Computed properties of Be2Cd3S4Te (I-4m2)

Be2Cd3S4Te was modelled from Mg2Cd3S4Te (I-4m2; itself made from Cd5S4Te by substitution) by replacing Mg by Be.

We optimised the atoms and lattice with plane-wave PBEsol in VASP, keeping the symmetry. We then ran the hybrid HSE06 (VASP) on the result. For comparison we relaxed it with the machine-learned potential PET-OMat-S.

Computing times, on virtual CPUs of a shared server
Method | k-points | Work | Runs | Total CPU time
PBEsol (VASP) | 6×6×6 | 3 cells of 10 atoms, relaxed, some with phonons, elastic constants and permittivity | 92 | 10 h
r2SCAN (VASP) | 6×6×6 | 2 cells of 10 atoms, relaxed | 17 | 83 min
HSE06 (VASP) | 3×3×3 | 3 cells of 10 atoms, fixed geometry | 3 | 55 min
PET-OMat-S | n/a | 3 cells of 10 atoms, relaxed, with phonons and elastic constants | 175 | 1.2 min
This crystal was computed as one of a series. A total includes any relaxation, mostly from another method's geometry, and further runs for band edges, spin states, other properties or references, whose cells and meshes can differ.

The HSE06 k-mesh misses a band edge, which was reached by a step of 0.13 eV along the PBEsol bands. Spin-orbit coupling is left out of the properties listed below, though the crystal holds Te. The formation energy's elemental references include the S8 molecule.

The crystal is tetragonal (I-4m2). Its primitive cell in POSCAR format:
Be2Cd3S4Te
1.0
0 -3.8736 0
-3.8736 0 0
1.9368 -1.9368 -14.3832
Be S Cd Te
2 4 3 1
Direct
0.5913 0.4087 0.8174
0.4087 0.5913 0.1826
0.1272 0.3728 0.7457
0.5554 0.9446 0.8891
0.9446 0.5554 0.1109
0.3728 0.1272 0.2543
0.8173 0.1827 0.3654
0.1827 0.8173 0.6346
0 0 0
0.75 0.75 0.5

At 0 K, PBEsol finds a vibration that is very soft or unstable.

Property | PBEsol | HSE06 | PET-OMat-S
Band gap (eV) | 0.37 | 1.35 | n/a
Formation energy (eV/atom) | −0.612 | n/a | −0.621
Volume per atom (Å³) | 21.58 | n/a | 22.51
Bulk modulus (GPa) | 67 | n/a | 61
Harmonic-mean electron mass (m_e) | 0.164 | n/a | n/a

In PBEsol the gap is indirect; the valence edge is mainly Te p; the conduction edge is mainly Cd s and S s.